Relaxed structures from a DFT study of interstitial Na in Si3N4 (P31c)

They can include metastable forms and reference structures, such as a clean host or a free molecule. Learned potentials proposed many of the starting structures, and made any amorphous part.

A periodic cell (N48NaSi36, charge +1), relaxed in DD-RSH-CAM:
85
Lattice="3.8763 -6.7139 5.6197 -7.7525 0 5.6197 -3.8763 -6.7139 -5.6197" pbc="T T T"
N -3.881 -6.715 -3.984
N -2.652 -8.867 -2.604
N -6.324 -6.692 -2.602
N -2.606 -4.62 -2.609
N -1.687 -11.109 -1.28
N -5.036 -9.338 -1.28
N -8.782 -6.408 -1.28
N -1.026 -6.418 -1.282
N -5.555 -4.403 -1.278
N -1.167 -2.611 -1.277
Si -3.562 -8.421 -1.177
N -3.872 -6.722 -1.176
Si -5.501 -6.138 -1.18
Si -2.562 -5.595 -1.173
Si -1.36 -9.995 0.015
Si -6.182 -9.607 -0.008
Si -7.974 -7.265 -0.008
Si -0.225 -7.257 0.015
Si -5.223 -3.276 0.002
Si -2.31 -2.888 0.002
N -2.625 -8.824 0.207
N -6.328 -6.75 0.2
N -2.68 -4.577 0.204
N -1.154 -10.807 1.537
N -1.031 -7.031 1.537
N -5.043 -4.1 1.532
N -1.685 -2.319 1.532
Si 0.315 -11.73 1.638
N -5.595 -9.032 1.551
Si -10.333 -7.838 1.623
Si -2.565 -7.841 1.637
Si -5.5 -7.28 1.623
N -8.768 -7.046 1.55
N -3.877 -6.715 1.636
Si -3.567 -5.011 1.632
Si -1.635 -0.586 1.631
N -3.857 -11.209 2.502
N -7.752 -4.452 2.501
N -0.027 -4.489 2.501
Si -4.091 -12.891 2.809
Si -2.295 -10.547 2.817
Si -5.176 -10.175 2.809
Si -0.235 -6.172 2.818
Si -7.987 -6.111 2.808
Si 1.528 -3.864 2.809
Si -6.179 -3.813 2.808
Si -9.105 -3.429 2.817
Si -1.368 -3.446 2.809
Na -7.754 -8.955 2.937
N -6.507 -11.293 3.016
N -2.7 -8.865 3.01
N -6.354 -6.705 3.016
N 1.423 -6.663 3.01
N -2.635 -4.61 3.018
N -6.552 -2.133 3.018
N -5.046 -9.336 4.339
N -1.038 -6.42 4.342
N -5.571 -4.404 4.339
Si -6.437 -12.303 4.443
Si -3.566 -8.417 4.447
N -3.887 -6.719 4.444
Si -5.514 -6.138 4.443
Si 2.245 -6.137 4.446
Si -2.567 -5.6 4.44
Si -7.444 -1.697 4.439
N -7.754 -8.954 5.297
N -0.002 -8.954 5.323
N -3.879 -2.241 5.333
Si -6.174 -9.611 5.634
Si -0.227 -7.272 5.621
Si -5.232 -3.276 5.611
N -6.556 -11.291 5.828
N -2.624 -8.824 5.824
N -6.332 -6.748 5.827
N 1.422 -6.749 5.824
N -2.684 -4.577 5.821
N -6.501 -2.106 5.82
N -5.575 -9.025 7.156
N -1.03 -7.016 7.152
Si -3.557 -5.03 7.243
N -5.026 -4.071 7.17
Si -2.557 -7.839 7.251
Si -5.509 -7.291 7.257
N -3.878 -6.719 7.256
N -3.877 -6.709 10.063

A periodic cell (N48NaSi36, charge -1), relaxed in DD-RSH-CAM:
85
Lattice="3.8763 -6.7139 5.6197 -7.7525 0 5.6197 -3.8763 -6.7139 -5.6197" pbc="T T T"
N -3.87 -6.736 -3.96
N -2.67 -8.862 -2.588
N -6.313 -6.691 -2.605
N -2.614 -4.626 -2.584
N -1.669 -11.124 -1.269
N -8.786 -6.425 -1.258
N -1.005 -6.412 -1.271
N -5.548 -4.409 -1.262
N -1.145 -2.643 -1.257
N -5.024 -9.328 -1.247
Si -3.551 -8.41 -1.152
N -3.862 -6.721 -1.166
Si -2.551 -5.608 -1.153
Si -5.517 -6.173 -1.122
Si -1.334 -10.004 0.011
Si -6.178 -9.574 0.042
Si -7.91 -7.286 0.023
Si -0.188 -7.27 -0.001
Si -5.221 -3.217 -0.025
Si -2.295 -2.892 0.021
Na -7.668 -4.498 0.132
N -2.58 -8.821 0.204
N -6.377 -6.68 0.196
N -2.663 -4.57 0.214
N -1.151 -10.845 1.53
N -8.766 -7.026 1.55
N -0.959 -7.01 1.526
N -5.027 -4.071 1.528
N -1.673 -2.32 1.545
N -5.606 -9.12 1.595
Si -2.466 -7.837 1.635
N -3.767 -6.715 1.637
Si -3.558 -5.023 1.637
Si -1.626 -0.586 1.648
Si 0.309 -11.761 1.665
Si -10.297 -7.839 1.654
Si -5.116 -7.618 2.316
N -3.848 -11.222 2.542
N -7.745 -4.483 2.493
N 0.012 -4.468 2.531
Si -4.088 -12.911 2.821
Si -2.271 -10.546 2.827
Si -5.237 -10.25 2.85
Si -7.927 -6.189 2.819
Si -0.204 -6.152 2.822
Si -6.161 -3.817 2.816
Si 1.583 -3.83 2.824
Si -9.103 -3.457 2.844
Si -1.34 -3.433 2.838
N -6.51 -11.398 3.027
N -2.511 -8.864 3.008
N 1.435 -6.682 3.036
N -2.613 -4.587 3.026
N -6.569 -2.143 3.003
N -6.303 -6.638 3.113
Si -3.786 -8.327 4.128
N -1.01 -6.389 4.348
N -5.593 -4.352 4.373
Si -7.427 -1.718 4.449
Si -6.451 -12.356 4.455
N -5.001 -9.606 4.469
Si -5.495 -6.066 4.526
Si 2.248 -6.146 4.463
Si -2.54 -5.559 4.47
N -3.865 -6.61 4.557
N -7.737 -8.966 5.333
N 0.027 -8.939 5.317
N -3.874 -2.25 5.328
Si -0.223 -7.262 5.625
Si -5.218 -3.254 5.646
Si -6.204 -9.654 5.664
N -2.662 -8.825 5.76
N 1.43 -6.753 5.838
N -6.493 -2.102 5.843
N -6.564 -11.342 5.859
N -6.309 -6.754 5.866
N -2.657 -4.554 5.852
N -5.583 -9.056 7.187
Si -2.58 -7.87 7.191
N -1.035 -7.033 7.151
N -5.032 -4.105 7.161
Si -5.498 -7.314 7.283
N -3.883 -6.734 7.28
Si -3.559 -5.039 7.25
N -3.89 -6.744 10.092

A periodic cell (N48NaSi36, net moment 1 μB), relaxed in DD-RSH-CAM:
85
Lattice="3.8763 -6.7139 5.6197 -7.7525 0 5.6197 -3.8763 -6.7139 -5.6197" pbc="T T T"
N -3.862 -6.732 -3.955
N -2.66 -8.867 -2.583
N -6.313 -6.695 -2.566
N -2.613 -4.621 -2.58
N -1.669 -11.124 -1.259
N -5.026 -9.343 -1.265
N -1.016 -6.412 -1.252
N -1.143 -2.625 -1.258
Si -3.549 -8.431 -1.153
N -3.852 -6.731 -1.158
N -8.732 -6.386 -1.216
N -5.573 -4.429 -1.222
Si -5.484 -6.184 -1.113
Si -2.549 -5.6 -1.146
Si -1.349 -10.004 0.024
Si -6.189 -9.636 -0.008
Si -7.927 -7.327 0.042
Si -0.206 -7.27 0.022
Si -5.187 -3.236 0
Si -2.285 -2.882 0.021
Na -7.721 -4.473 0.143
N -2.613 -8.838 0.23
N -2.67 -4.558 0.214
N -6.295 -6.78 0.288
N -1.145 -10.843 1.544
N -5.622 -9.109 1.524
N -0.993 -7.017 1.545
N -5.031 -4.083 1.538
N -8.763 -7.029 1.554
N -3.811 -6.704 1.619
Si -3.548 -5.015 1.64
N -1.668 -2.321 1.55
Si 0.323 -11.753 1.661
Si -10.299 -7.849 1.656
Si -2.518 -7.841 1.655
Si -1.617 -0.589 1.667
Si -5.394 -7.416 1.818
N -7.749 -4.478 2.498
N 0.02 -4.482 2.524
N -3.846 -11.191 2.554
Si -4.082 -12.881 2.834
Si -2.263 -10.554 2.837
Si -5.217 -10.163 2.825
Si -7.961 -6.177 2.843
Si -0.204 -6.165 2.828
Si -6.163 -3.825 2.832
Si 1.589 -3.837 2.829
Si -9.106 -3.445 2.847
Si -1.328 -3.45 2.825
N -6.476 -11.365 3.028
N -2.544 -8.87 3.039
N 1.442 -6.686 3.042
N -2.606 -4.606 3.024
N -6.551 -2.145 3.018
N -6.335 -6.67 3.068
Si -3.63 -8.389 4.32
N -5.018 -9.47 4.43
N -1.01 -6.407 4.356
Si -2.55 -5.602 4.449
N -5.578 -4.396 4.365
Si -6.43 -12.325 4.461
N -3.874 -6.686 4.48
Si -5.502 -6.128 4.476
Si 2.261 -6.143 4.47
Si -7.421 -1.709 4.457
N -7.759 -8.961 5.34
N 0.031 -8.934 5.327
N -3.878 -2.271 5.296
Si -0.21 -7.254 5.639
Si -5.221 -3.286 5.642
Si -6.213 -9.608 5.66
N -2.643 -8.836 5.792
N -2.676 -4.598 5.827
N -6.485 -2.113 5.843
N -6.534 -11.31 5.86
N -6.313 -6.766 5.852
N 1.44 -6.747 5.856
N -5.57 -9.044 7.185
Si -2.562 -7.854 7.232
N -1.02 -7.025 7.172
N -5.02 -4.105 7.17
Si -5.494 -7.304 7.28
N -3.87 -6.729 7.276
Si -3.545 -5.031 7.262
N -3.863 -6.728 10.091
